Relaxed structures: LaY5As6

In LaY5As6, a fraction x of the As atoms was replaced by P. Every composition used one cell of 12 atoms with 6 of these sites, and the atoms and the lattice relaxed.

LaY5As5P (Cm), relaxed in PBEsol (Quantum ESPRESSO):
{"group": "Cm", "cell": {"a": 7.09, "b": 12.284, "c": 7.089, "beta": 109.5}, "sites": [["As", "2a", 0.2564, 0, 0.7464], ["As", "4b", 0.2445, 0.3286, 0.7448], ["As", "4b", 0.2555, 0.1702, 0.255], ["La", "2a", 0.4967, 0.5, 0.0016], ["P", "2a", 0.244, 0.5, 0.2537], ["Y", "2a", 0.0036, 0.5, 0.4977], ["Y", "4b", 0.0028, 0.3349, 0.0027], ["Y", "4b", 0.497, 0.3373, 0.4978]]}

LaY5As3P3 (Cm), relaxed in PBEsol (Quantum ESPRESSO):
{"group": "Cm", "cell": {"a": 7.033, "b": 12.181, "c": 7.027, "beta": 109.48}, "sites": [["As", "2a", 0.2566, 0, 0.7466], ["As", "4b", 0.2555, 0.1691, 0.2549], ["La", "2a", 0.4913, 0.5, 0.9977], ["P", "2a", 0.2443, 0.5, 0.2542], ["P", "4b", 0.2446, 0.3287, 0.7449], ["Y", "2a", 0.0086, 0.5, 0.5019], ["Y", "4b", 0.003, 0.3327, 0.9976], ["Y", "4b", 0.4966, 0.3349, 0.5024]]}

LaY5AsP5 (P1), relaxed in PBEsol (Quantum ESPRESSO):
12
Lattice="-1.1633 3.2855 -6.0381 -1.1653 3.2851 6.0383 6.9696 0.0009 -0.0011" pbc="T T T"
Y 2.331 3.308 -4.072
As 1.184 1.68 -2.058
P 3.46 4.893 -2.059
Y 5.782 3.307 -2.018
P 4.605 1.685 -0.013
Y 2.329 3.302 0.028
P 0.038 4.888 0
La 4.634 6.554 0.022
Y 5.794 3.267 1.994
P 1.181 1.679 2.056
P 3.457 4.892 2.068
Y 2.342 3.26 4.044

LaY5P6 (C2/m), relaxed in PBEsol (Quantum ESPRESSO):
{"group": "C2/m", "cell": {"a": 6.941, "b": 12.025, "c": 6.941, "beta": 109.51}, "sites": [["La", "2a", 0, 0, 0], ["P", "4i", 0.2438, 0.5, 0.2539], ["P", "8j", 0.2445, 0.3296, 0.745], ["Y", "2d", 0, 0.5, 0.5], ["Y", "4g", 0, 0.3329, 0], ["Y", "4h", 0, 0.1651, 0.5]]}
